Relaxed structures: Ti2Pt2GeSi

Superlattices of Ti2Pt2GeSi and Ti2Pd2GeSi were built with (001) interfaces. Each has n planes of Pt and then n of Pd, and n was varied. Each stands free: its atoms and lattice relaxed, so the two kinds of layer share one in-plane lattice. The two pure crystals are given unstrained, in the same structure.

Ti2Pt2GeSi (P-4m2), relaxed in revTPSS (VASP):
{"group": "P-4m2", "cell": {"a": 4.162, "c": 5.893}, "sites": [["Ge", "1b", 0.5, 0.5, 0], ["Pt", "2g", 0, 0.5, 0.7429], ["Si", "1d", 0, 0, 0.5], ["Ti", "1a", 0, 0, 0], ["Ti", "1c", 0.5, 0.5, 0.5]]}

Ti2PdPtGeSi (Pmm2), 1 + 1 superlattice, relaxed in revTPSS (VASP):
{"group": "Pmm2", "cell": {"a": 4.147, "b": 4.156, "c": 5.877}, "sites": [["Ge", "1d", 0.5, 0.5, 0.9984], ["Pd", "1b", 0, 0.5, 0.7438], ["Pt", "1c", 0.5, 0, 0.2574], ["Si", "1a", 0, 0, 0.5002], ["Ti", "1a", 0, 0, 0.9982], ["Ti", "1d", 0.5, 0.5, 0.502]]}

Ti2PdPtGeSi (Pmm2), 1 + 1 superlattice, relaxed in LDA (SIESTA):
{"group": "Pmm2", "cell": {"a": 4.117, "b": 4.126, "c": 5.833}, "sites": [["Ge", "1d", 0.5, 0.5, 0.9977], ["Pd", "1b", 0, 0.5, 0.7434], ["Pt", "1c", 0.5, 0, 0.2578], ["Si", "1a", 0, 0, 0.5008], ["Ti", "1a", 0, 0, 0.9982], ["Ti", "1d", 0.5, 0.5, 0.5021]]}

Ti2PdPtGeSi (P-4m2), 2 + 2 superlattice, relaxed in revTPSS (VASP):
{"group": "P-4m2", "cell": {"a": 4.152, "c": 11.754}, "sites": [["Ge", "1b", 0.5, 0.5, 0], ["Ge", "1c", 0.5, 0.5, 0.5], ["Pd", "2g", 0, 0.5, 0.3723], ["Pt", "2g", 0, 0.5, 0.8709], ["Si", "2e", 0, 0, 0.2508], ["Ti", "1a", 0, 0, 0], ["Ti", "1d", 0, 0, 0.5], ["Ti", "2f", 0.5, 0.5, 0.252]]}

Ti2PdPtGeSi (P-4m2), 2 + 2 superlattice, relaxed in LDA (SIESTA):
{"group": "P-4m2", "cell": {"a": 4.122, "c": 11.666}, "sites": [["Ge", "1b", 0.5, 0.5, 0], ["Ge", "1c", 0.5, 0.5, 0.5], ["Pd", "2g", 0, 0.5, 0.3724], ["Pt", "2g", 0, 0.5, 0.8703], ["Si", "2e", 0, 0, 0.2512], ["Ti", "1a", 0, 0, 0], ["Ti", "1d", 0, 0, 0.5], ["Ti", "2f", 0.5, 0.5, 0.2525]]}
